SiC2O6 (C222)

This crystal was derived from SiO2 (P6222) by replacing 66.7% of the Si by C in an ordered pattern.

How was it computed?
The geometry is from PBEsol (ABINIT, 44 Ha cutoff) under symmetry constraints. Single-point runs followed with the hybrid HSE06@PBE (GPAW). Values from the machine-learned potential MACE-MPA-0 follow a separate relaxation.

Computing times, on virtual CPUs of a shared server
Method | k-points | One run
PBEsol (ABINIT) | 6×6×5 | 2 min on 6 CPUs
r2SCAN (VASP) | 6×6×5 | not given
HSE06@PBE (GPAW) | 3×3×3 | not given
MACE-MPA-0 | n/a | under 1 s on 1 CPU
One run is the wall time to compute the 9-atom cell from scratch, at fixed geometry with those k-points, plus any analysis of its bands, orbitals and charges, which differs between methods.

A machine-learned potential finds that this structure, once disturbed, distorts and gains at least 117 meV per atom. The formation energy's elemental references include diamond-cubic C.

Where are the atoms?
The crystal is orthorhombic (C222). Its primitive cell in JSON:
{"lattice_angstrom": [[-2.4255, 3.9171, 0.0], [-2.1796, -3.7751, 0.0], [0.0, 0.0, 4.9901]], "species": ["O", "O", "O", "O", "O", "O", "Si", "C", "C"], "fractional": [[0.7726, 0.5911, 0.4757], [0.2274, 0.8185, 0.8576], [0.61, 0.805, 0.1667], [0.2274, 0.4089, 0.4757], [0.7726, 0.1815, 0.8576], [0.39, 0.195, 0.1667], [0.0, 0.5, 0.6667], [0.5, 0.5, 0.3226], [0.5, 0.0, 0.0108]]}

What does the calculation predict?
Property | Method and value
Band gap (eV) | PBEsol gives 6.62, HSE06@PBE gives 8.80
Formation energy (eV/atom) | PBEsol gives −1.424, MACE-MPA-0 gives −1.503
Volume per atom (Å³) | PBEsol gives 9.81, MACE-MPA-0 gives 10.17

In PBEsol the valence edge is mainly O p; the conduction edge is mainly O s.

What is known of its stability?
At 0 K, MACE-MPA-0 finds it unstable, with imaginary vibration at the zone centre (down to 222i cm⁻¹).